Relaxed structures: Fe3B

Biaxial strain was applied to Fe3B in the (001) plane. Positive strain is tensile. The atoms and the rest of the lattice relaxed, so that the only stress is the imposed one.

Fe3B (I-42m), -3% biaxial strain in the (001) plane, spin-polarized, relaxed in PBEsol:
{"group": "I-42m", "cell": {"a": 8.176, "c": 4.235}, "sites": [["B", "8g", 0, 0.2922, 0.5], ["Fe", "8f", 0, 0.3559, 0], ["Fe", "8i", 0.0941, 0.0941, 0.2427], ["Fe", "8i", 0.2015, 0.2015, 0.7266]]}

Fe3B (I-42m), -1.5% biaxial strain in the (001) plane, spin-polarized, relaxed in PBEsol:
{"group": "I-42m", "cell": {"a": 8.303, "c": 4.187}, "sites": [["B", "8g", 0, 0.2921, 0.5], ["Fe", "8f", 0, 0.357, 0], ["Fe", "8i", 0.0937, 0.0937, 0.2447], ["Fe", "8i", 0.2009, 0.2009, 0.7311]]}

Fe3B (I-42m), +1.5% biaxial strain in the (001) plane, spin-polarized, relaxed in PBEsol:
{"group": "I-42m", "cell": {"a": 8.556, "c": 4.105}, "sites": [["B", "8g", 0, 0.2914, 0.5], ["Fe", "8f", 0, 0.3587, 0], ["Fe", "8i", 0.0935, 0.0935, 0.2459], ["Fe", "8i", 0.2, 0.2, 0.7337]]}

Fe3B (I-42m), +3% biaxial strain in the (001) plane, spin-polarized, relaxed in PBEsol:
{"group": "I-42m", "cell": {"a": 8.682, "c": 4.066}, "sites": [["B", "8g", 0, 0.2912, 0.5], ["Fe", "8f", 0, 0.3595, 0], ["Fe", "8i", 0.0936, 0.0936, 0.2461], ["Fe", "8i", 0.1997, 0.1997, 0.733]]}

Fe3B (I-42m), +3% biaxial strain in the (001) plane, other dimensions held, spin-polarized, relaxed in PBEsol:
{"group": "I-42m", "cell": {"a": 8.682, "c": 4.144}, "sites": [["B", "8g", 0, 0.2911, 0.5], ["Fe", "8f", 0, 0.3591, 0], ["Fe", "8i", 0.0938, 0.0938, 0.2462], ["Fe", "8i", 0.1997, 0.1997, 0.7318]]}
